Relaxed structures: Ca3Cu4Si2

One point defect at a time was put into Ca3Cu4Si2: Ca vacancy (13-fold site); Si-on-Cu antisite (next to 2 Cu and 1 Si); Si interstitial. The perfect cell has 27 atoms. Its lattice was held, and the atoms relaxed.

Ca3Cu4Si2 (C2/m), relaxed in PBEsol:
{"group": "C2/m", "cell": {"a": 10.714, "b": 4.023, "c": 8.522, "beta": 111.74}, "sites": [["Ca", "2a", 0, 0, 0], ["Ca", "4i", 0.1223, 0.5, 0.694], ["Cu", "4i", 0.161, 0, 0.4397], ["Cu", "4i", 0.2222, 0.5, 0.0633], ["Si", "4i", 0.1533, 0.5, 0.296]]}

Ca3Cu4Si2 (C2/m), relaxed in r2SCAN+rVV10:
{"group": "C2/m", "cell": {"a": 10.786, "b": 4.038, "c": 8.544, "beta": 111.48}, "sites": [["Ca", "2a", 0, 0, 0], ["Ca", "4i", 0.1226, 0.5, 0.6944], ["Cu", "4i", 0.1635, 0, 0.4404], ["Cu", "4i", 0.2223, 0.5, 0.0636], ["Si", "4i", 0.1527, 0.5, 0.2963]]}

A neutral Ca vacancy (13-fold site) in Ca3Cu4Si2 (C2/m), 27-atom cell, relaxed in r2SCAN:
26
Lattice="-5.4202 -6.0787 -0.0221 -5.4202 6.0787 -0.0221 3.1629 0 -7.9741" pbc="T T T"
Ca -2.27 -2.043 -7.953
Ca 3.133 0 -7.954
Ca -2.27 2.043 -7.953
Cu -5.473 -2.009 -7.469
Cu -0.094 0 -7.545
Cu -5.473 2.009 -7.469
Si -1.508 -4.072 -5.606
Ca -4.531 -4.029 -5.595
Si -1.499 0 -5.636
Ca -4.531 4.029 -5.595
Si -1.508 4.072 -5.606
Cu -1.766 -2.039 -4.49
Cu -6.973 0 -4.495
Cu -1.766 2.039 -4.49
Cu -5.855 -2.022 -3.482
Cu -0.414 0 -3.518
Cu -5.855 2.022 -3.482
Ca -3.284 0 -2.812
Si -6.167 -4.068 -2.377
Ca -3.141 -4.086 -2.434
Si -6.167 4.068 -2.377
Ca -3.141 4.086 -2.434
Si -6.184 0 -2.272
Cu -2.256 -2.005 -0.557
Cu -2.256 2.005 -0.557
Cu -7.679 0 -0.47

A neutral Ca vacancy (13-fold site) in Ca3Cu4Si2 (C2/m), 27-atom cell, relaxed in PBEsol:
26
Lattice="-5.3572 -6.0348 -0.0005 -5.3572 6.0348 -0.0005 3.1578 0 -7.9157" pbc="T T T"
Ca -2.214 -2.044 -7.877
Ca 3.138 0 -7.898
Ca -2.214 2.044 -7.877
Cu -0.086 0 -7.488
Cu -5.362 -2.012 -7.385
Cu -5.362 2.012 -7.385
Si -1.44 -4.054 -5.557
Si -1.495 0 -5.596
Si -1.44 4.054 -5.557
Ca -4.442 -4.021 -5.517
Ca -4.442 4.021 -5.517
Cu -1.753 -2.03 -4.453
Cu -1.753 2.03 -4.453
Cu -6.935 0 -4.409
Cu -0.374 0 -3.493
Cu -5.745 -2.007 -3.42
Cu -5.745 2.007 -3.42
Ca -3.248 0 -2.798
Ca -3.099 -4.055 -2.403
Ca -3.099 4.055 -2.403
Si -6.09 -4.045 -2.326
Si -6.09 4.045 -2.326
Si -6.109 0 -2.208
Cu -2.236 -1.98 -0.545
Cu -2.236 1.98 -0.545
Cu -7.574 0 -0.401

A neutral Ca vacancy (13-fold site) in Ca3Cu4Si2 (C2/m), 27-atom cell, relaxed in r2SCAN+rVV10:
26
Lattice="-5.3932 -6.0571 -0.0172 -5.3932 6.0571 -0.0172 3.1543 0 -7.9399" pbc="T T T"
Ca -2.251 -2.043 -7.915
Ca 3.128 0 -7.921
Ca -2.251 2.043 -7.915
Cu -0.096 0 -7.513
Cu -5.428 -2.007 -7.427
Cu -5.428 2.007 -7.427
Si -1.49 -4.062 -5.581
Ca -4.5 -4.022 -5.556
Si -1.513 0 -5.616
Ca -4.5 4.022 -5.556
Si -1.49 4.062 -5.581
Cu -1.769 -2.035 -4.469
Cu -6.955 0 -4.458
Cu -1.769 2.035 -4.469
Cu -5.806 -2.014 -3.463
Cu -0.402 0 -3.51
Cu -5.806 2.014 -3.463
Ca -3.272 0 -2.81
Si -6.131 -4.055 -2.362
Ca -3.123 -4.072 -2.422
Si -6.131 4.055 -2.362
Ca -3.123 4.072 -2.422
Si -6.151 0 -2.247
Cu -2.245 -1.993 -0.552
Cu -2.245 1.993 -0.552
Cu -7.633 0 -0.444

A neutral Si-on-Cu antisite (next to 2 Cu and 1 Si) in Ca3Cu4Si2 (C2/m), 27-atom cell, relaxed in r2SCAN:
27
Lattice="-5.4202 -6.0787 -0.0221 -5.4202 6.0787 -0.0221 3.1629 0 -7.9741" pbc="T T T"
Ca -2.239 -2.021 -7.97
Ca -2.239 2.021 -7.97
Cu -5.415 -1.99 -7.528
Cu -0.033 0 -7.467
Cu -5.415 1.99 -7.528
Si -1.492 -4.062 -5.66
Si -1.492 4.062 -5.66
Ca -4.545 -4.047 -5.582
Si -1.488 0 -5.602
Ca -4.545 4.047 -5.582
Ca -4.489 0 -5.499
Cu -1.874 -2.031 -4.498
Cu -7.247 0 -4.54
Cu -1.874 2.031 -4.498
Cu -5.858 -2.019 -3.518
Cu -0.362 0 -3.501
Cu -5.858 2.019 -3.518
Ca -3.169 -4.049 -2.479
Ca -3.169 4.049 -2.479
Si -6.175 -4.045 -2.4
Si -6.184 0 -2.358
Ca -3.122 0 -2.424
Si -6.175 4.045 -2.4
Cu -2.219 -2.013 -0.524
Si -7.725 0 -0.476
Cu -2.219 2.013 -0.524
Ca -0.023 0 -0.028

A neutral Si-on-Cu antisite (next to 2 Cu and 1 Si) in Ca3Cu4Si2 (C2/m), 27-atom cell, relaxed in PBEsol:
27
Lattice="-5.3572 -6.0348 -0.0005 -5.3572 6.0348 -0.0005 3.1578 0 -7.9157" pbc="T T T"
Ca -2.18 -2.01 -7.894
Ca -2.18 2.01 -7.894
Cu -5.326 -1.976 -7.443
Cu -0.007 0 -7.406
Cu -5.326 1.976 -7.443
Si -1.455 -4.029 -5.607
Si -1.451 0 -5.55
Si -1.455 4.029 -5.607
Ca -4.472 -4.017 -5.503
Ca -4.472 4.017 -5.503
Ca -4.422 0 -5.426
Cu -1.877 -2.017 -4.453
Cu -7.184 0 -4.471
Cu -1.877 2.017 -4.453
Cu -5.732 -2.006 -3.461
Cu -0.307 0 -3.468
Cu -5.732 2.006 -3.461
Ca -3.117 -4.015 -2.453
Ca -3.117 4.015 -2.453
Si -6.092 -4.02 -2.351
Ca -3.079 0 -2.4
Si -6.092 4.02 -2.351
Si -6.099 0 -2.31
Cu -2.188 -2.001 -0.505
Cu -2.188 2.001 -0.505
Si -7.627 0 -0.44
Ca -0.026 0 -0.022

A neutral Si-on-Cu antisite (next to 2 Cu and 1 Si) in Ca3Cu4Si2 (C2/m), 27-atom cell, relaxed in r2SCAN+rVV10:
27
Lattice="-5.3932 -6.0571 -0.0172 -5.3932 6.0571 -0.0172 3.1543 0 -7.9399" pbc="T T T"
Ca -2.22 -2.016 -7.933
Ca -2.22 2.016 -7.933
Cu -5.382 -1.986 -7.49
Cu -5.382 1.986 -7.49
Cu -0.027 0 -7.434
Si -1.483 -4.047 -5.633
Si -1.479 0 -5.575
Si -1.483 4.047 -5.633
Ca -4.517 -4.033 -5.545
Ca -4.463 0 -5.463
Ca -4.517 4.033 -5.545
Cu -1.88 -2.024 -4.474
Cu -7.222 0 -4.511
Cu -1.88 2.024 -4.474
Cu -5.807 -2.012 -3.497
Cu -0.341 0 -3.486
Cu -5.807 2.012 -3.497
Ca -3.15 -4.032 -2.472
Ca -3.15 4.032 -2.472
Si -6.138 -4.032 -2.383
Ca -3.107 0 -2.416
Si -6.138 4.032 -2.383
Si -6.147 0 -2.339
Cu -2.206 -2.005 -0.517
Si -7.685 0 -0.466
Cu -2.206 2.005 -0.517
Ca -0.024 0 -0.026

A neutral Si interstitial in Ca3Cu4Si2 (C2/m), 27-atom cell, relaxed in r2SCAN:
28
Lattice="-5.4202 -6.0787 -0.0221 -5.4202 6.0787 -0.0221 3.1629 0 -7.9741" pbc="T T T"
Ca 3.119 -0.023 -7.962
Ca -2.301 2.049 -7.984
Ca -2.169 -2.026 -7.785
Cu -5.425 -2.026 -7.465
Cu -0.013 0.088 -7.413
Cu -5.433 1.938 -7.435
Si -1.706 4.052 -5.859
Si -1.522 -4.017 -5.512
Si -1.522 -0.036 -5.512
Ca -4.651 4.052 -5.499
Ca -4.551 -3.992 -5.438
Ca -4.551 -0.061 -5.438
Cu -7.366 -0.012 -4.636
Cu -1.946 2.038 -4.614
Cu -2.214 -2.026 -4.268
Cu -6.281 -2.026 -3.794
Cu -5.666 1.98 -3.45
Cu -0.246 0.047 -3.428
Si -4.286 -2.026 -2.705
Si -5.923 -3.906 -2.391
Si -5.923 -0.146 -2.391
Ca -2.909 0.397 -2.39
Ca -8.329 1.629 -2.412
Si -6.082 4.052 -2.4
Ca -3.143 4.052 -2.316
Cu -2.469 -2.026 -0.763
Cu -7.451 -0.108 -0.439
Cu -2.031 2.134 -0.417

A neutral Si interstitial in Ca3Cu4Si2 (C2/m), 27-atom cell, relaxed in PBEsol:
28
Lattice="-5.3572 -6.0348 -0.0005 -5.3572 6.0348 -0.0005 3.1578 0 -7.9157" pbc="T T T"
Ca 3.123 -0.013 -7.91
Ca -2.234 2.025 -7.911
Ca -2.121 -2.012 -7.704
Cu -5.325 -2.012 -7.379
Cu 0.011 0.081 -7.355
Cu -5.346 1.93 -7.355
Si -1.663 4.023 -5.82
Ca -4.488 -3.971 -5.366
Si -1.48 -3.985 -5.45
Ca -4.488 -0.052 -5.366
Si -1.48 -0.038 -5.45
Ca -4.567 4.023 -5.43
Cu -7.315 -0.021 -4.573
Cu -1.957 2.032 -4.573
Cu -2.2 -2.012 -4.241
Cu -6.19 -2.012 -3.73
Cu -0.18 0.04 -3.384
Cu -5.537 1.972 -3.385
Si -4.182 -2.012 -2.657
Ca -2.855 0.408 -2.369
Ca -8.212 1.603 -2.369
Si -5.835 -3.88 -2.34
Si -5.835 -0.143 -2.34
Si -6.035 4.023 -2.346
Ca -3.115 4.023 -2.289
Cu -2.451 -2.012 -0.738
Cu -7.354 -0.102 -0.398
Cu -1.997 2.113 -0.398

A neutral Si interstitial in Ca3Cu4Si2 (C2/m), 27-atom cell, relaxed in r2SCAN+rVV10:
28
Lattice="-5.3932 -6.0571 -0.0172 -5.3932 6.0571 -0.0172 3.1543 0 -7.9399" pbc="T T T"
Ca 3.114 -0.018 -7.93
Ca -2.279 2.037 -7.947
Ca -2.156 -2.019 -7.744
Cu -5.388 -2.019 -7.426
Cu -0.006 0.085 -7.382
Cu -5.399 1.934 -7.399
Si -1.694 4.038 -5.836
Si -1.512 -4.002 -5.483
Si -1.512 -0.036 -5.483
Ca -4.619 4.038 -5.467
Ca -4.528 -3.98 -5.406
Ca -4.528 -0.058 -5.406
Cu -7.347 -0.015 -4.611
Cu -1.954 2.034 -4.594
Cu -2.212 -2.019 -4.249
Cu -6.248 -2.019 -3.769
Cu -0.221 0.045 -3.408
Cu -5.615 1.974 -3.426
Si -4.251 -2.019 -2.688
Si -5.886 -3.893 -2.372
Si -5.886 -0.145 -2.372
Ca -2.888 0.403 -2.382
Ca -8.281 1.616 -2.399
Si -6.054 4.038 -2.381
Ca -3.128 4.038 -2.305
Cu -2.46 -2.019 -0.756
Cu -7.412 -0.106 -0.427
Cu -2.019 2.125 -0.41
